Relaxed structures: LiCo2Ge

In LiCo2Ge, every Li atom was replaced by Ag or Cd. Each began in the structure of LiCo2Ge, and the atoms and the lattice relaxed within its symmetry.

LiCo2Ge (Fm-3m), relaxed in r2SCAN (VASP):
{"group": "Fm-3m", "cell": {"a": 5.542}, "sites": [["Co", "8c", 0.25, 0.25, 0.25], ["Ge", "4a", 0, 0, 0], ["Li", "4b", 0, 0, 0.5]]}

LiCo2Ge (Fm-3m), relaxed in PBEsol (Quantum ESPRESSO):
{"group": "Fm-3m", "cell": {"a": 5.519}, "sites": [["Co", "8c", 0.25, 0.25, 0.25], ["Ge", "4a", 0, 0, 0], ["Li", "4b", 0, 0, 0.5]]}

LiCo2Ge (Fm-3m), relaxed in LDA (GPAW):
{"group": "Fm-3m", "cell": {"a": 5.486}, "sites": [["Co", "8c", 0.25, 0.25, 0.25], ["Ge", "4a", 0, 0, 0], ["Li", "4b", 0, 0, 0.5]]}

LiCo2Ge (Fm-3m), relaxed in SCAN (VASP):
{"group": "Fm-3m", "cell": {"a": 5.515}, "sites": [["Co", "8c", 0.25, 0.25, 0.25], ["Ge", "4a", 0, 0, 0], ["Li", "4b", 0, 0, 0.5]]}

CdCo2Ge (Fm-3m), spin-polarized, unstable to distortion according to a learned potential, relaxed in PBEsol (Quantum ESPRESSO):
{"group": "Fm-3m", "cell": {"a": 5.9}, "sites": [["Cd", "4b", 0, 0, 0.5], ["Co", "8c", 0.25, 0.25, 0.25], ["Ge", "4a", 0, 0, 0]]}

CdCo2Ge (Fm-3m), spin-polarized, unstable to distortion according to a learned potential, relaxed in LDA (GPAW):
{"group": "Fm-3m", "cell": {"a": 5.842}, "sites": [["Cd", "4b", 0, 0, 0.5], ["Co", "8c", 0.25, 0.25, 0.25], ["Ge", "4a", 0, 0, 0]]}

CdCo2Ge (Fm-3m), spin-polarized, unstable to distortion according to a learned potential, relaxed in SCAN (VASP):
{"group": "Fm-3m", "cell": {"a": 5.971}, "sites": [["Cd", "4b", 0, 0, 0.5], ["Co", "8c", 0.25, 0.25, 0.25], ["Ge", "4a", 0, 0, 0]]}

AgCo2Ge (Fm-3m), held on the lattice of LiCo2Ge, spin-polarized, relaxed in r2SCAN (VASP):
{"group": "Fm-3m", "cell": {"a": 5.542}, "sites": [["Ag", "4b", 0, 0, 0.5], ["Co", "8c", 0.25, 0.25, 0.25], ["Ge", "4a", 0, 0, 0]]}

AgCo2Ge (Fm-3m), held on the lattice of LiCo2Ge, spin-polarized, relaxed in PBEsol (Quantum ESPRESSO):
{"group": "Fm-3m", "cell": {"a": 5.519}, "sites": [["Ag", "4b", 0, 0, 0.5], ["Co", "8c", 0.25, 0.25, 0.25], ["Ge", "4a", 0, 0, 0]]}

AgCo2Ge (Fm-3m), held on the lattice of LiCo2Ge, spin-polarized, relaxed in LDA (GPAW):
{"group": "Fm-3m", "cell": {"a": 5.486}, "sites": [["Ag", "4b", 0, 0, 0.5], ["Co", "8c", 0.25, 0.25, 0.25], ["Ge", "4a", 0, 0, 0]]}

AgCo2Ge (Fm-3m), held on the lattice of LiCo2Ge, spin-polarized, relaxed in SCAN (VASP):
{"group": "Fm-3m", "cell": {"a": 5.514}, "sites": [["Ag", "4b", 0, 0, 0.5], ["Co", "8c", 0.25, 0.25, 0.25], ["Ge", "4a", 0, 0, 0]]}
